PtMo2S3Se3 (P3m1)

This crystal was modelled from HfZr2S3Se3 (P3m1; itself made from ZrS2 by substitution) by replacing Hf by Pt, then replacing Zr by Mo.

Our DFT code relaxed the cell in r2SCAN+rVV10, with our DFT code's soft PAW datasets, plane waves to 500 eV, Gaussian smearing of 0.1 eV. That geometry also served for the hybrid HSE06 (VASP). A copy was also relaxed with rVV10 (our DFT code).

Computing times, on virtual CPUs of a shared AMD EPYC server
Method | k-points | One run
r2SCAN+rVV10 (our DFT code) | 10×10×2 | 65 s on 1 CPU
rVV10 (our DFT code) | 10×10×2 | 44 s on 1 CPU
r2SCAN (VASP) | 10×10×2 | not given
SCAN+rVV10 (VASP) | 10×10×2 | not given
HSE06 (VASP) | 10×10×2 | not given
One run is the wall time to compute the 9-atom cell from scratch, at fixed geometry with those k-points, plus any analysis of its bands, orbitals and charges, which differs between methods. HSE06 (VASP) takes its exact exchange from every second k-point along each axis.

A machine-learned potential finds that this structure, once disturbed, distorts and gains at least 79 meV per atom. The formation energy's elemental references include the S8 molecule. HSE06 tends to make a metal's bands too wide and its moments too large, so a GGA is often nearer to measurement. The density of states is a broadened average over interpolated bands, and can be 20% or more from the value at the Fermi level itself.

data_PtMo2S3Se3
_symmetry_space_group_name_H-M 'P3m1'
_symmetry_Int_Tables_number 156
_cell_length_a 3.418
_cell_length_b 3.418
_cell_length_c 17.596
_cell_angle_alpha 90
_cell_angle_beta 90
_cell_angle_gamma 120
loop_
_atom_site_label
_atom_site_fract_x
_atom_site_fract_y
_atom_site_fract_z
S1 0.6667 0.3333 0.5843
S2 0.3333 0.6667 0.4293
S3 0.6667 0.3333 0.9087
Se1 0.6667 0.3333 0.2551
Se2 0.3333 0.6667 0.0829
Se3 0.3333 0.6667 0.7427
Mo1 0 0 0.9894
Mo2 0 0 0.3486
Pt1 0 0 0.659

At 0 K, r2SCAN+rVV10 finds no imaginary vibration at the zone centre.

Property | r2SCAN+rVV10 | HSE06 | rVV10
Formation energy (eV/atom) | −0.527 | n/a | −0.438
Volume per atom (Å³) | 19.78 | n/a | 20.41
Bulk modulus (GPa) | n/a | n/a | 47
Density of states at E_F (states/eV per atom) | 0.25 | 0.15 | 0.31
Shear modulus (GPa) | n/a | n/a | 28
Highest phonon at Γ (cm⁻¹) | 355 | n/a | 329

It has no band gap in r2SCAN+rVV10. It has none in HSE06 either.